Relaxed structures: TiTaC

In TiTaC, every Ti atom was replaced by Zr, Nb or Hf. Each began in the structure of TiTaC, and the atoms and the lattice relaxed within its symmetry.

TiTaC (P3m1), relaxed in PBE (VASP):
{"group": "P3m1", "cell": {"a": 3.083, "c": 4.927}, "sites": [["C", "1a", 0, 0, 0.995], ["Ta", "1b", "1/3", "2/3", 0.2517], ["Ti", "1c", "2/3", "1/3", 0.7533]]}

TiTaC (P3m1), relaxed in WC (GPAW):
{"group": "P3m1", "cell": {"a": 3.059, "c": 4.889}, "sites": [["C", "1a", 0, 0, 0.9946], ["Ta", "1b", "1/3", "2/3", 0.2524], ["Ti", "1c", "2/3", "1/3", 0.7529]]}

ZrTaC (P3m1), relaxed in PBE (VASP):
{"group": "P3m1", "cell": {"a": 3.203, "c": 5.192}, "sites": [["C", "1a", 0, 0, 0.0124], ["Ta", "1b", "1/3", "2/3", 0.2413], ["Zr", "1c", "2/3", "1/3", 0.7463]]}

ZrTaC (P3m1), relaxed in WC (GPAW):
{"group": "P3m1", "cell": {"a": 3.176, "c": 5.147}, "sites": [["C", "1a", 0, 0, 0.0115], ["Ta", "1b", "1/3", "2/3", 0.242], ["Zr", "1c", "2/3", "1/3", 0.7465]]}

NbTaC (P3m1), relaxed in WC (GPAW):
{"group": "P3m1", "cell": {"a": 3.107, "c": 4.938}, "sites": [["C", "1a", 0, 0, 0.0005], ["Nb", "1c", "2/3", "1/3", 0.7481], ["Ta", "1b", "1/3", "2/3", 0.2513]]}

HfTaC (P3m1), relaxed in PBE (VASP):
{"group": "P3m1", "cell": {"a": 3.185, "c": 5.134}, "sites": [["C", "1a", 0, 0, 0.0086], ["Hf", "1c", "2/3", "1/3", 0.7461], ["Ta", "1b", "1/3", "2/3", 0.2453]]}

HfTaC (P3m1), relaxed in WC (GPAW):
{"group": "P3m1", "cell": {"a": 3.162, "c": 5.101}, "sites": [["C", "1a", 0, 0, 0.0092], ["Hf", "1c", "2/3", "1/3", 0.7453], ["Ta", "1b", "1/3", "2/3", 0.2455]]}

HfTaC (P3m1), held on the lattice of TiTaC, relaxed in PBE (VASP):
{"group": "P3m1", "cell": {"a": 3.083, "c": 4.927}, "sites": [["C", "1a", 0, 0, 0.0072], ["Hf", "1c", "2/3", "1/3", 0.74], ["Ta", "1b", "1/3", "2/3", 0.2528]]}

HfTaC (P3m1), held on the lattice of TiTaC, relaxed in WC (GPAW):
{"group": "P3m1", "cell": {"a": 3.059, "c": 4.889}, "sites": [["C", "1a", 0, 0, 0.0079], ["Hf", "1c", "2/3", "1/3", 0.7387], ["Ta", "1b", "1/3", "2/3", 0.2534]]}
